Relaxed structures: YPt6Ga

In YPt6Ga, one Ga atom in 4 was replaced by Li, Zn or Sn. All runs used one cell of 32 atoms, in which the atoms and the lattice relaxed.

Li substituting for Ga in YPt6Ga (P4/mmm), 1 in 4, relaxed in r2SCAN:
{"group": "I4/mmm", "cell": {"a": 8.053, "c": 15.793}, "sites": [["Ga", "2b", 0, 0, 0.5], ["Ga", "4c", 0, 0.5, 0], ["Li", "2a", 0, 0, 0], ["Pt", "8f", 0.25, 0.25, 0.25], ["Pt", "8h", 0.2469, 0.2469, 0], ["Pt", "16n", 0, 0.2494, 0.1173], ["Pt", "16n", 0, 0.2498, 0.3835], ["Y", "4d", 0, 0.5, 0.25], ["Y", "4e", 0, 0, 0.2495]]}

Li substituting for Ga in YPt6Ga (P4/mmm), 1 in 4, relaxed in PBEsol:
{"group": "I4/mmm", "cell": {"a": 7.994, "c": 15.709}, "sites": [["Ga", "2b", 0, 0, 0.5], ["Ga", "4c", 0, 0.5, 0], ["Li", "2a", 0, 0, 0], ["Pt", "8f", 0.25, 0.25, 0.25], ["Pt", "8h", 0.2471, 0.2471, 0], ["Pt", "16n", 0, 0.2491, 0.1178], ["Pt", "16n", 0, 0.25, 0.3827], ["Y", "4d", 0, 0.5, 0.25], ["Y", "4e", 0, 0, 0.2495]]}

Zn substituting for Ga in YPt6Ga (P4/mmm), 1 in 4, relaxed in r2SCAN:
{"group": "I4/mmm", "cell": {"a": 8.071, "c": 15.777}, "sites": [["Ga", "2b", 0, 0, 0.5], ["Ga", "4c", 0, 0.5, 0], ["Pt", "8f", 0.25, 0.25, 0.25], ["Pt", "8h", 0.2479, 0.2479, 0], ["Pt", "16n", 0, 0.2498, 0.3834], ["Pt", "16n", 0, 0.2501, 0.1177], ["Y", "4d", 0, 0.5, 0.25], ["Y", "4e", 0, 0, 0.25], ["Zn", "2a", 0, 0, 0]]}

Zn substituting for Ga in YPt6Ga (P4/mmm), 1 in 4, relaxed in PBEsol:
{"group": "I4/mmm", "cell": {"a": 8.01, "c": 15.706}, "sites": [["Ga", "2b", 0, 0, 0.5], ["Ga", "4c", 0, 0.5, 0], ["Pt", "8f", 0.25, 0.25, 0.25], ["Pt", "8h", 0.2483, 0.2483, 0], ["Pt", "16n", 0, 0.2499, 0.1183], ["Pt", "16n", 0, 0.2499, 0.3825], ["Y", "4d", 0, 0.5, 0.25], ["Y", "4e", 0, 0, 0.25], ["Zn", "2a", 0, 0, 0]]}

Sn substituting for Ga in YPt6Ga (P4/mmm), 1 in 4, relaxed in r2SCAN:
{"group": "I4/mmm", "cell": {"a": 8.095, "c": 15.873}, "sites": [["Ga", "2b", 0, 0, 0.5], ["Ga", "4c", 0, 0.5, 0], ["Pt", "8f", 0.25, 0.25, 0.25], ["Pt", "8h", 0.2456, 0.2456, 0.5], ["Pt", "16n", 0, 0.2479, 0.381], ["Pt", "16n", 0, 0.2556, 0.1179], ["Sn", "2a", 0, 0, 0], ["Y", "4d", 0, 0.5, 0.25], ["Y", "4e", 0, 0, 0.248]]}

Sn substituting for Ga in YPt6Ga (P4/mmm), 1 in 4, relaxed in PBEsol:
{"group": "I4/mmm", "cell": {"a": 8.035, "c": 15.8}, "sites": [["Ga", "2b", 0, 0, 0.5], ["Ga", "4c", 0, 0.5, 0], ["Pt", "8f", 0.25, 0.25, 0.25], ["Pt", "8h", 0.2456, 0.2456, 0.5], ["Pt", "16n", 0, 0.2482, 0.3804], ["Pt", "16n", 0, 0.2551, 0.1188], ["Sn", "2a", 0, 0, 0], ["Y", "4d", 0, 0.5, 0.25], ["Y", "4e", 0, 0, 0.2482]]}
